Relaxed structures: TaNbCN

One point defect at a time was put into TaNbCN: C-on-N antisite; Ta-on-Nb antisite; Ta vacancy. The perfect cell has 36 atoms. Its lattice was held, and the atoms relaxed.

A neutral C-on-N antisite in TaNbCN (P3m1), 36-atom cell, relaxed in PBEsol (VASP):
{"group": "R3m", "cell": {"a": 9.703, "c": 17.614}, "sites": [["C", "3a", 0, 0, 0.0415], ["C", "9b", 0.2103, 0.4206, 0.84], ["C", "9b", 0.2134, 0.1067, 0.8486], ["C", "9b", 0.2206, 0.4412, 0.1784], ["N", "3a", 0, 0, 0.331], ["N", "3a", 0, 0, 0.678], ["N", "18c", 0.0014, 0.3199, 0.3457], ["Nb", "3a", 0, 0, 0.1765], ["Nb", "3a", 0, 0, 0.561], ["Nb", "3a", 0, 0, 0.9126], ["Nb", "18c", 0.0025, 0.3346, 0.5637], ["Ta", "9b", 0.204, 0.102, 0.3962], ["Ta", "9b", 0.21, 0.4201, 0.7214], ["Ta", "9b", 0.2182, 0.1091, 0.7332]]}

A neutral Ta-on-Nb antisite in TaNbCN (P3m1), 36-atom cell, relaxed in PBEsol (VASP):
{"group": "R3m", "cell": {"a": 9.703, "c": 17.614}, "sites": [["C", "9b", 0.2213, 0.4426, 0.5105], ["C", "9b", 0.2214, 0.4427, 0.844], ["C", "9b", 0.2218, 0.1109, 0.5103], ["N", "3a", 0, 0, 0.007], ["N", "3a", 0, 0, 0.3438], ["N", "3a", 0, 0, 0.6779], ["N", "18c", 0.0015, 0.334, 0.6781], ["Nb", "3a", 0, 0, 0.2278], ["Nb", "3a", 0, 0, 0.5628], ["Nb", "18c", 0.0008, 0.3335, 0.2295], ["Ta", "3a", 0, 0, 0.892], ["Ta", "9b", 0.2194, 0.1097, 0.0625], ["Ta", "9b", 0.222, 0.444, 0.3951], ["Ta", "9b", 0.222, 0.111, 0.3952]]}

A neutral Ta vacancy in TaNbCN (P3m1), 36-atom cell, relaxed in PBEsol (VASP):
{"group": "R3m", "cell": {"a": 9.703, "c": 17.614}, "sites": [["C", "3a", 0, 0, 0.0769], ["C", "3a", 0, 0, 0.4135], ["C", "3a", 0, 0, 0.7387], ["C", "18c", 0.0003, 0.3356, 0.395], ["N", "9b", 0.0967, 0.5484, 0.9018], ["N", "9b", 0.1062, 0.2124, 0.5651], ["N", "9b", 0.108, 0.216, 0.9035], ["Nb", "9b", 0.1036, 0.5518, 0.7852], ["Nb", "9b", 0.1062, 0.5531, 0.1148], ["Nb", "9b", 0.1074, 0.5537, 0.4532], ["Ta", "3a", 0, 0, 0.6246], ["Ta", "3a", 0, 0, 0.9598], ["Ta", "18c", 0.0008, 0.3289, 0.6119]]}
